Computed properties of In3Al2AsSb4 (C2)

The starting structure is that of InSb (F-43m), with 1/5 of the Sb replaced by As and 2/5 of the In replaced by Al in one ordered arrangement.

We optimised the atoms and lattice with plane-wave HSE06 in our DFT code, keeping the symmetry. We then ran r2SCAN+SOC (our DFT code) on the result. For comparison we relaxed it with r2SCAN (our DFT code).

Computing times, on virtual CPUs of a shared AMD EPYC server
Method | k-points | One run
HSE06 (our DFT code) | 5×5×4 | 74 s on 6 CPUs
HSE06 (VASP) | 3×3×2 | not given
r2SCAN (our DFT code) | 5×5×4 | 2 min on 1 CPU
mBEEF (VASP) | 5×5×4 | not given
r2SCAN+SOC (our DFT code) | 5×5×4 | 2.4 min on 2 CPUs
HISS (our DFT code) | 3×3×2 | 92 s on 1 CPU
One run is the wall time to compute the 10-atom cell from scratch, at fixed geometry with those k-points, plus any analysis of its bands, orbitals and charges, which differs between methods. Semilocal runs correct the energies, forces and stresses of HSE06 (VASP) for a coarse k-mesh, and a single run's time leaves them out.

The crystal is monoclinic (C2). Its primitive cell in fractional coordinates:
a, b, c = 7.679, 7.679, 9.937 Å; α, β, γ = 129.96°, 129.96°, 48.41°
Al 0.1884 0.6164 0.5915
Al 0.3836 0.8116 0.4085
As 0.0754 0.9246 0.5
In 0.8004 0.1996 0
In 0.006 0.3751 0.7827
In 0.6249 0.994 0.2173
Sb 0.8435 0.7447 0.6807
Sb 0.4432 0.3707 0.1156
Sb 0.6293 0.5568 0.8844
Sb 0.2553 0.1565 0.3193

Al has 1 As at 2.49 and 3 Sb at 2.67 to 2.68 Å.

At 0 K, PBEsol in our DFT code finds no imaginary vibration at the zone centre.

Method | Band gap (eV) | Formation energy (eV/atom) | Volume per atom (Å³) | Harmonic-mean electron mass (m_e)
HSE06 | 0.99 | −0.284 | 31.12 | n/a
r2SCAN | 0.74 | −0.292 | 31.21 | 0.052
r2SCAN+SOC | 0.61 | n/a | n/a | 0.049

In HSE06 the gap is direct; the valence edge is mainly Sb p; the conduction edge is mainly Sb s and In s. The machine-learned potential PET-OMAD-S+D3(BJ) disagrees on the formation energy, giving −0.045 eV/atom. Local-orbital LDA in the program CP2K disagrees on the band gap, giving 0.17 eV.